Relaxed structures: SnC

In SnC, one C atom in 16 (site 1 of 2) was replaced by B, N or P. All runs used one cell of 32 atoms, in which the atoms and the lattice relaxed.

SnC (P63mc), relaxed in r2SCAN+D3(BJ) (VASP):
{"group": "P6_3mc", "cell": {"a": 3.563, "c": 11.647}, "sites": [["C", "2a", 0, 0, 0.0004], ["C", "2b", "1/3", "2/3", 0.2499], ["Sn", "2a", 0, 0, 0.1879], ["Sn", "2b", "1/3", "2/3", 0.4378]]}

B substituting for C (site 1 of 2) in SnC (P63mc), 1 in 16, relaxed in r2SCAN (VASP):
{"group": "P3m1", "cell": {"a": 7.147, "c": 11.74}, "sites": [["B", "1a", 0, 0, 0.7519], ["C", "1b", "1/3", "2/3", 0.2502], ["C", "1c", "2/3", "1/3", 0.5014], ["C", "1c", "2/3", "1/3", 0.9997], ["C", "3d", 0.0014, 0.5007, 0.75], ["C", "3d", 0.1674, 0.3347, 0.0032], ["C", "3d", 0.1679, 0.3358, 0.4987], ["C", "3d", 0.3338, 0.1669, 0.2503], ["Sn", "1a", 0, 0, 0.94], ["Sn", "1b", "1/3", "2/3", 0.4353], ["Sn", "1c", "2/3", "1/3", 0.1871], ["Sn", "1c", "2/3", "1/3", 0.6884], ["Sn", "3d", 0.0014, 0.5007, 0.9379], ["Sn", "3d", 0.1671, 0.3342, 0.1886], ["Sn", "3d", 0.1673, 0.3346, 0.6852], ["Sn", "3d", 0.3336, 0.1668, 0.4375]]}

B substituting for C (site 1 of 2) in SnC (P63mc), 1 in 16, relaxed in PBEsol (VASP):
{"group": "P3m1", "cell": {"a": 7.121, "c": 11.698}, "sites": [["B", "1a", 0, 0, 0.7519], ["C", "1b", "1/3", "2/3", 0.2501], ["C", "1c", "2/3", "1/3", 0.5014], ["C", "1c", "2/3", "1/3", 0.9997], ["C", "3d", 0.0014, 0.5007, 0.75], ["C", "3d", 0.1673, 0.3347, 0.0031], ["C", "3d", 0.1679, 0.3358, 0.4987], ["C", "3d", 0.3338, 0.1669, 0.2503], ["Sn", "1a", 0, 0, 0.94], ["Sn", "1b", "1/3", "2/3", 0.4353], ["Sn", "1c", "2/3", "1/3", 0.187], ["Sn", "1c", "2/3", "1/3", 0.6884], ["Sn", "3d", 0.0014, 0.5007, 0.9378], ["Sn", "3d", 0.1671, 0.3342, 0.1886], ["Sn", "3d", 0.1673, 0.3346, 0.6852], ["Sn", "3d", 0.3336, 0.1668, 0.4375]]}

N substituting for C (site 1 of 2) in SnC (P63mc), 1 in 16, relaxed in r2SCAN (VASP):
{"group": "P3m1", "cell": {"a": 7.146, "c": 11.68}, "sites": [["C", "1b", "1/3", "2/3", 0.2493], ["C", "1c", "2/3", "1/3", 0.0003], ["C", "1c", "2/3", "1/3", 0.5002], ["C", "3d", 0.1665, 0.333, 0.5005], ["C", "3d", 0.1667, 0.3333, 0.9999], ["C", "3d", 0.3332, 0.1666, 0.2499], ["C", "3d", 0.5003, 0.0006, 0.7502], ["N", "1a", 0, 0, 0.7514], ["Sn", "1a", 0, 0, 0.9394], ["Sn", "1b", "1/3", "2/3", 0.4378], ["Sn", "1c", "2/3", "1/3", 0.188], ["Sn", "1c", "2/3", "1/3", 0.6873], ["Sn", "3d", 0.1666, 0.3332, 0.1879], ["Sn", "3d", 0.1678, 0.3355, 0.6876], ["Sn", "3d", 0.3333, 0.1667, 0.4377], ["Sn", "3d", 0.5001, 0.0002, 0.9378]]}

N substituting for C (site 1 of 2) in SnC (P63mc), 1 in 16, relaxed in PBEsol (VASP):
{"group": "P3m1", "cell": {"a": 7.121, "c": 11.637}, "sites": [["C", "1b", "1/3", "2/3", 0.2493], ["C", "1c", "2/3", "1/3", 0.0003], ["C", "1c", "2/3", "1/3", 0.5002], ["C", "3d", 0.1665, 0.333, 0.5005], ["C", "3d", 0.1667, 0.3333, 0.9999], ["C", "3d", 0.3332, 0.1666, 0.2499], ["C", "3d", 0.5003, 0.0006, 0.7502], ["N", "1a", 0, 0, 0.7512], ["Sn", "1a", 0, 0, 0.9394], ["Sn", "1b", "1/3", "2/3", 0.4378], ["Sn", "1c", "2/3", "1/3", 0.188], ["Sn", "1c", "2/3", "1/3", 0.6873], ["Sn", "3d", 0.1666, 0.3332, 0.1879], ["Sn", "3d", 0.168, 0.3359, 0.6875], ["Sn", "3d", 0.3333, 0.1667, 0.4377], ["Sn", "3d", 0.5, 0.0001, 0.9379]]}

P substituting for C (site 1 of 2) in SnC (P63mc), 1 in 16, relaxed in r2SCAN (VASP):
{"group": "P3m1", "cell": {"a": 7.22, "c": 11.824}, "sites": [["C", "1b", "1/3", "2/3", 0.2496], ["C", "1c", "2/3", "1/3", 0.0005], ["C", "1c", "2/3", "1/3", 0.5009], ["C", "3d", 0.1674, 0.3349, 0.4949], ["C", "3d", 0.1693, 0.3386, 0.0046], ["C", "3d", 0.3344, 0.1672, 0.2499], ["C", "3d", 0.502, 0.004, 0.7518], ["P", "1a", 0, 0, 0.7506], ["Sn", "1a", 0, 0, 0.9606], ["Sn", "1b", "1/3", "2/3", 0.4334], ["Sn", "1c", "2/3", "1/3", 0.1874], ["Sn", "1c", "2/3", "1/3", 0.6882], ["Sn", "3d", 0.1675, 0.3351, 0.1905], ["Sn", "3d", 0.1846, 0.3692, 0.6784], ["Sn", "3d", 0.3337, 0.1669, 0.4364], ["Sn", "3d", 0.5002, 0.0005, 0.9392]]}

P substituting for C (site 1 of 2) in SnC (P63mc), 1 in 16, relaxed in PBEsol (VASP):
{"group": "P3m1", "cell": {"a": 7.195, "c": 11.78}, "sites": [["C", "1b", "1/3", "2/3", 0.2495], ["C", "1c", "2/3", "1/3", 0.5007], ["C", "1c", "2/3", "1/3", 0.9998], ["C", "3d", 0.1675, 0.335, 0.4949], ["C", "3d", 0.1696, 0.3393, 0.0046], ["C", "3d", 0.3345, 0.1673, 0.2499], ["C", "3d", 0.5016, 0.0032, 0.7512], ["P", "1a", 0, 0, 0.7524], ["Sn", "1a", 0, 0, 0.9627], ["Sn", "1b", "1/3", "2/3", 0.4328], ["Sn", "1c", "2/3", "1/3", 0.1872], ["Sn", "1c", "2/3", "1/3", 0.6876], ["Sn", "3d", 0.1676, 0.3351, 0.1908], ["Sn", "3d", 0.1834, 0.3668, 0.6784], ["Sn", "3d", 0.3343, 0.1672, 0.4365], ["Sn", "3d", 0.5001, 0.0001, 0.9388]]}

P substituting for C (site 1 of 2) in SnC (P63mc), 1 in 16, relaxed in r2SCAN+D3(BJ) (VASP):
{"group": "P3m1", "cell": {"a": 7.204, "c": 11.797}, "sites": [["C", "1b", "1/3", "2/3", 0.2494], ["C", "1c", "2/3", "1/3", 0.0009], ["C", "1c", "2/3", "1/3", 0.501], ["C", "3d", 0.1673, 0.3346, 0.4945], ["C", "3d", 0.1692, 0.3384, 0.0045], ["C", "3d", 0.3344, 0.1672, 0.2499], ["C", "3d", 0.5023, 0.0047, 0.7523], ["P", "1a", 0, 0, 0.7497], ["Sn", "1a", 0, 0, 0.9597], ["Sn", "1b", "1/3", "2/3", 0.4335], ["Sn", "1c", "2/3", "1/3", 0.1876], ["Sn", "1c", "2/3", "1/3", 0.6886], ["Sn", "3d", 0.1676, 0.3351, 0.1906], ["Sn", "3d", 0.1853, 0.3707, 0.6782], ["Sn", "3d", 0.3336, 0.1668, 0.4365], ["Sn", "3d", 0.5004, 0.0008, 0.9393]]}
